Relaxed structures: MnIr2Al3

Biaxial strain was applied to MnIr2Al3 in the (110) plane. Positive strain is tensile. The atoms and the rest of the lattice relaxed, so that the only stress is the imposed one.

MnIr2Al3 (P4/mmm), -1.2% biaxial strain in the (110) plane, spin-polarized, relaxed in PBEsol (Quantum ESPRESSO):
{"group": "Cmmm", "cell": {"a": 4.119, "b": 4.204, "c": 8.862}, "sites": [["Al", "2c", 0, 0.5, 0.5], ["Al", "4l", 0, 0.5, 0.1586], ["Ir", "4k", 0, 0, 0.3306], ["Mn", "2a", 0, 0, 0]]}

MnIr2Al3 (P4/mmm), -1.2% biaxial strain in the (110) plane, spin-polarized, relaxed in r2SCAN (VASP) (doubtful):
{"group": "Cmmm", "cell": {"a": 4.09, "b": 4.172, "c": 9.369}, "sites": [["Al", "2c", 0, 0.5, 0.5], ["Al", "4l", 0, 0.5, 0.1709], ["Ir", "4k", 0, 0, 0.3357], ["Mn", "2a", 0, 0, 0]]}

MnIr2Al3 (P4/mmm), -2.4% biaxial strain in the (110) plane, spin-polarized, relaxed in PBEsol (Quantum ESPRESSO):
{"group": "Cmmm", "cell": {"a": 4.069, "b": 4.239, "c": 8.754}, "sites": [["Al", "2c", 0, 0.5, 0.5], ["Al", "4l", 0, 0.5, 0.1573], ["Ir", "4k", 0, 0, 0.3301], ["Mn", "2a", 0, 0, 0]]}

MnIr2Al3 (P4/mmm), -2.4% biaxial strain in the (110) plane, spin-polarized, relaxed in r2SCAN (VASP) (doubtful):
{"group": "Cmmm", "cell": {"a": 4.041, "b": 4.208, "c": 9.255}, "sites": [["Al", "2c", 0, 0.5, 0.5], ["Al", "4l", 0, 0.5, 0.169], ["Ir", "4k", 0, 0, 0.3348], ["Mn", "2a", 0, 0, 0]]}

MnIr2Al3 (P4/mmm), -3.6% biaxial strain in the (110) plane, spin-polarized, relaxed in PBEsol (Quantum ESPRESSO):
{"group": "Cmmm", "cell": {"a": 4.019, "b": 4.274, "c": 8.647}, "sites": [["Al", "2c", 0, 0.5, 0.5], ["Al", "4l", 0, 0.5, 0.1563], ["Ir", "4k", 0, 0, 0.3296], ["Mn", "2a", 0, 0, 0]]}

MnIr2Al3 (P4/mmm), -3.6% biaxial strain in the (110) plane, spin-polarized, relaxed in r2SCAN (VASP) (doubtful):
{"group": "Cmmm", "cell": {"a": 3.991, "b": 4.243, "c": 9.141}, "sites": [["Al", "2c", 0, 0.5, 0.5], ["Al", "4l", 0, 0.5, 0.167], ["Ir", "4k", 0, 0, 0.3337], ["Mn", "2a", 0, 0, 0]]}

MnIr2Al3 (P4/mmm), -3.6% biaxial strain in the (110) plane, other dimensions held, spin-polarized, relaxed in PBEsol (Quantum ESPRESSO):
{"group": "Cmmm", "cell": {"a": 4.019, "b": 4.169, "c": 8.647}, "sites": [["Al", "2c", 0, 0.5, 0.5], ["Al", "4l", 0, 0.5, 0.1557], ["Ir", "4k", 0, 0, 0.3295], ["Mn", "2a", 0, 0, 0]]}

MnIr2Al3 (P4/mmm), -3.6% biaxial strain in the (110) plane, other dimensions held, spin-polarized, relaxed in r2SCAN (VASP) (doubtful):
{"group": "Cmmm", "cell": {"a": 3.991, "b": 4.14, "c": 9.141}, "sites": [["Al", "2c", 0, 0.5, 0.5], ["Al", "4l", 0, 0.5, 0.1659], ["Ir", "4k", 0, 0, 0.3333], ["Mn", "2a", 0, 0, 0]]}
